Relaxed structures: In2GaAsSb2

A uniaxial stress strained In2GaAsSb2 along [010]. Positive strain is tensile. Indices refer to the conventional cell of the ordered crystal (Imm2). The atoms and the rest of the lattice relaxed, so that the only stress is the imposed one.

In2GaAsSb2 (Imm2), +0.75% uniaxial strain along [010], relaxed in PBE (VASP):
{"group": "Imm2", "cell": {"a": 4.482, "b": 13.596, "c": 6.308}, "sites": [["As", "2a", 0, 0, 0.2731], ["Ga", "2b", 0, 0.5, 0.983], ["In", "4d", 0, 0.156, 0.0113], ["Sb", "4d", 0, 0.3403, 0.2357]]}

In2GaAsSb2 (Imm2), +1.5% uniaxial strain along [010], relaxed in PBE (VASP):
{"group": "Imm2", "cell": {"a": 4.481, "b": 13.697, "c": 6.285}, "sites": [["As", "2a", 0, 0, 0.2727], ["Ga", "2b", 0, 0.5, 0.9836], ["In", "4d", 0, 0.156, 0.0118], ["Sb", "4d", 0, 0.3402, 0.2351]]}

In2GaAsSb2 (Imm2), +2.25% uniaxial strain along [010], relaxed in PBE (VASP):
{"group": "Imm2", "cell": {"a": 4.481, "b": 13.799, "c": 6.261}, "sites": [["As", "2a", 0, 0, 0.2723], ["Ga", "2b", 0, 0.5, 0.9841], ["In", "4d", 0, 0.1561, 0.0124], ["Sb", "4d", 0, 0.3401, 0.2344]]}

In2GaAsSb2 (Imm2), +2.25% uniaxial strain along [010], other dimensions held, relaxed in PBE (VASP):
{"group": "Imm2", "cell": {"a": 4.482, "b": 13.799, "c": 6.331}, "sites": [["As", "2a", 0, 0, 0.2717], ["Ga", "2b", 0, 0.5, 0.9842], ["In", "4d", 0, 0.1561, 0.0122], ["Sb", "4d", 0, 0.3402, 0.2349]]}
